Relaxed structures: Sc

Hydrostatic pressure was applied to Sc. The atoms and the lattice relaxed at each pressure.

Sc (P63/mmc), relaxed in PBE (VASP):
{"group": "P6_3/mmc", "cell": {"a": 3.32, "c": 5.164}, "sites": [["Sc", "2c", "1/3", "2/3", 0.25]]}

Sc (P63/mmc), relaxed in revPBE (GPAW):
{"group": "P6_3/mmc", "cell": {"a": 3.342, "c": 5.227}, "sites": [["Sc", "2c", "1/3", "2/3", 0.25]]}

Sc (P63/mmc), at 1.5 GPa, relaxed in PBE (VASP):
{"group": "P6_3/mmc", "cell": {"a": 3.292, "c": 5.115}, "sites": [["Sc", "2c", "1/3", "2/3", 0.25]]}

Sc (P63/mmc), at 1.5 GPa, relaxed in revPBE (GPAW):
{"group": "P6_3/mmc", "cell": {"a": 3.313, "c": 5.174}, "sites": [["Sc", "2c", "1/3", "2/3", 0.25]]}

Sc (P63/mmc), at 1.5 GPa, relaxed in r2SCAN (VASP):
{"group": "P6_3/mmc", "cell": {"a": 3.305, "c": 5.142}, "sites": [["Sc", "2c", "1/3", "2/3", 0.25]]}

Sc (P63/mmc), at 3 GPa, relaxed in PBE (VASP):
{"group": "P6_3/mmc", "cell": {"a": 3.267, "c": 5.069}, "sites": [["Sc", "2c", "1/3", "2/3", 0.25]]}

Sc (P63/mmc), at 3 GPa, relaxed in revPBE (GPAW):
{"group": "P6_3/mmc", "cell": {"a": 3.286, "c": 5.127}, "sites": [["Sc", "2c", "1/3", "2/3", 0.25]]}

Sc (P63/mmc), at 3 GPa, relaxed in r2SCAN (VASP):
{"group": "P6_3/mmc", "cell": {"a": 3.28, "c": 5.095}, "sites": [["Sc", "2c", "1/3", "2/3", 0.25]]}

Sc (P63/mmc), at 4.5 GPa, relaxed in PBE (VASP):
{"group": "P6_3/mmc", "cell": {"a": 3.243, "c": 5.028}, "sites": [["Sc", "2c", "1/3", "2/3", 0.25]]}

Sc (P63/mmc), at 4.5 GPa, relaxed in revPBE (GPAW):
{"group": "P6_3/mmc", "cell": {"a": 3.262, "c": 5.083}, "sites": [["Sc", "2c", "1/3", "2/3", 0.25]]}

Sc (P63/mmc), at 4.5 GPa, relaxed in r2SCAN (VASP):
{"group": "P6_3/mmc", "cell": {"a": 3.258, "c": 5.051}, "sites": [["Sc", "2c", "1/3", "2/3", 0.25]]}
